LiP2VS6 (P2/c)

This crystal was modelled from AgP2VS6 (P2/c) by replacing Ag by Li.

VASP relaxed the cell in r2SCAN+D3(BJ), with PBE PAW potentials (Li_sv, P, S, V_sv), a 520 eV cutoff, Gaussian smearing of 0.1 eV. That geometry also served for BEEF-vdW (VASP). A copy was also relaxed with rev-vdW-DF2 (VASP).

Computing times, on virtual CPUs of a shared Intel Xeon server
Method | k-points | One run
r2SCAN+D3(BJ) (VASP) | 5×3×6 | not given
rev-vdW-DF2 (VASP) | 5×3×6 | not given
BEEF-vdW (VASP) | 5×3×6 | not given
HSE06+D3(BJ) (VASP) | 3×2×3 | not given
M06-SX (VASP) | 3×2×3 | not given
PBEsol+DMFT (w2dynamics) | 6×6×4 | 22 min on 8 CPUs
One run is the wall time to compute the 20-atom cell from scratch, at fixed geometry with those k-points, plus any analysis of its bands, orbitals and charges, which differs between methods. DMFT's k-points and times are for primitive cells, which can have fewer atoms, and one run covers its bands and all the iterations of its loop.

r2SCAN+D3(BJ) tends to overstate a metal's moments. The formation energy's elemental references include orthorhombic P and the S8 molecule. BEEF-vdW is a GGA with nonlocal correlation for dispersion forces, fitted with surface chemistry in mind. The density of states is a broadened average over interpolated bands, and can be 20% or more from the value at the Fermi level itself. Bulk LiP2VS6 was computed with parallel spins. At its relaxed geometry under rev-vdW-DF2, one antiparallel start ends about 30 meV per magnetic atom lower, so the moment, gap and stability given are not the ground state's.

Monoclinic, P2/c (No. 13), with a = 6.663 Å, b = 10.423 Å, c = 5.829 Å, β = 106.1°
P 4g (0.170, 0.2453, 0.800)
S 4g (0.237, 0.5818, 0.495), 4g (0.240, 0.2632, 0.487), 4g (0.731, 0.0919, 0.510)
V 2e (0, 0.4279, 1/4)
Li 2e (0, 0.0776, 1/4)

Property | r2SCAN+D3(BJ) | rev-vdW-DF2 | BEEF-vdW
Formation energy (eV/atom) | −0.825 | −0.707 | n/a
Spin moment per atom (μB) | 0.20 | 0.18 | 0.20
Volume per atom (Å³) | 19.45 | 19.44 | n/a
Density of states within 0.4 eV of E_F (states/eV per atom) | 0.16 | 0.27 | 0.21

It has no band gap in r2SCAN+D3(BJ), and the states at the Fermi level are mainly V d. Dynamical mean-field theory (PBEsol+DMFT in w2dynamics; U = 4.9 eV and J = 0.64 eV on V d; a static U of 2 eV on P p and 3 eV on S p) describes the paramagnet at 600 K. Such results depend on U and J, and some true Mott insulators stay metals. The paramagnet is a metal whose quasiparticles are damped, so its mass enhancement is rough. It has a mass enhancement of 3.5 and unscreened d moments of up to 1.8 μB.